Hexagonal Dy8MnAl3 from first principles

The starting structure is that of Sm8CoGa3 (P63mc), with Sm replaced by Dy, Co replaced by Mn, and Ga replaced by Al.

Method
VASP relaxed the atoms and the lattice in PBE, with PBE PAW potentials (Al, Mn_pv, Dy_3), a 520 eV cutoff, Gaussian smearing of 0.1 eV and 3×3×4 k-points along the computed cell's own vectors. The spins are collinear and spin–orbit coupling is left out, so no moment has an orbital part. An atom's moment is the part within a sphere round it, so the atoms' moments needn't add up to the cell's. In a test, such moments on V to Ni lay typically 0.2 to 0.4 μB from measured ordered moments. In a test, a search of spin orders like the one below ended with antiparallel spins for three in four known antiferromagnets, and with parallel ones for seven in eight ferromagnets.

Computing times, on virtual CPUs of a shared server
Method | k-points | Work | Runs | Total CPU time
PBE (VASP) | 3×3×4 | 1 cell of 24 atoms, relaxed | 6 | 4.7 h
A total includes any relaxation, mostly from another method's geometry, and further runs for band edges, spin states, other properties or references, whose cells and meshes can differ.

The 4f electrons of Dy are frozen in the core, as in Dy³⁺, so no computed moment includes theirs. By Hund's rules the free ion has 10 μB, from spin and orbit together, and a crystal's field can lower that. The PBE formation energy is against the pure elements, each relaxed by the same method, and has no fitted corrections. In a test on known compounds, such values lay typically 0.05 eV per atom from measured enthalpies, and over 0.18 in one case of ten. It doesn't show whether the crystal is stable against other compounds.

Structure
The crystal is hexagonal, P63mc (No. 186), with a = 10.307 Å, c = 6.737 Å. These and the sites are of the conventional cell, and the computed one has 24 atoms.

Element | Site | Position | Spin moment in PBE, without the 4f electrons of Dy (μB)
Al | 6c | 0.3283, 0.1641, 0.0271 | 0.01
Mn | 2b | 1/3, 2/3, 0.0678 | 2.48
Dy | 6c | 0.1713, 0.3426, 0.0006 | −0.11
Dy | 2b | 2/3, 1/3, 0.1614 | −0.08
Dy | 6c | 0.0581, 0.5290, 0.2916 | −0.09
Dy | 2a | 0, 0, 0.2758 | 0.00

Results
Net spin moment of the 24-atom cell, without the 4f electrons of Dy: PBE gives 3.42 μB
Formation energy: PBE gives −0.194 eV/atom
Volume: PBE gives 25.83 Å³ per atom

In PBE the state given has parallel spins, and no gap or one of under 0.1 eV. Its spins started with sizes of 4 μB on Mn. The crystal was first relaxed from a start with parallel spins, and one other pattern of signs was then tried at that geometry. The first state is the one given. The other had antiparallel spins that cancel, and lay 5 meV per atom of Mn above it. So small a difference leaves the true order open. The relaxation kept the symmetry of the atoms and their starting spins. Any distortions of under 0.02 Å were then averaged out.